Crystal record: TaW3Al12 (Immm)

TaW3Al12 was modelled from TaAl3 (I4/mmm) by replacing 75% of the Ta by W in an ordered pattern.

r2SCAN: meta-GGA DFT (VASP), gave the structure
PET-OMAD-S: machine-learned potential, relaxed for itself

Computing times, on virtual CPUs of a shared Intel Xeon server
Method | k-points | One run
r2SCAN (VASP) | 6×6×6 | 4.7 min on 2 CPUs
PET-OMAD-S | n/a | under 1 s on 1 CPU
One run is the wall time to compute the 16-atom cell from scratch, at fixed geometry with those k-points, plus any analysis of its bands, orbitals and charges, which differs between methods.

The density of states is a broadened average over interpolated bands, and can be 20% or more from the value at the Fermi level itself.

The crystal is orthorhombic (Immm). Its primitive cell in POSCAR format:
TaW3Al12
1.0
3.814 3.814 0
-5.7226 1.9086 4.1417
1.9086 -5.7226 4.1417
Al Ta W
12 1 3
Direct
0 0.2529 0.7471
0 0.7471 0.2529
0.5 0.5 0.5
0.5 0 0
0.4975 0.8727 0.6222
0.5025 0.3778 0.1273
0.0026 0.1273 0.3778
0.9974 0.6222 0.8727
0.9974 0.8727 0.6222
0.0026 0.3778 0.1273
0.5025 0.1273 0.3778
0.4975 0.6222 0.8727
0 0 0
0 0.5 0.5
0.5 0.245 0.755
0.5 0.755 0.245

Property | r2SCAN | PET-OMAD-S
Formation energy (eV/atom) | −0.199 | −0.177
Volume per atom (Å³) | 15.07 | 15.01
Density of states within 0.4 eV of E_F (states/eV per atom) | 0.47 | n/a

It has no band gap in r2SCAN, and the states at the Fermi level are mainly W d. The force field EAM disagrees on the volume per atom, giving 16.78 Å³.

At 0 K, PET-OMAD-S finds it unstable against strain. Its r2SCAN energy of mixing from TaAl3 and WAl3 in the I4/mmm structure is −5 meV/atom.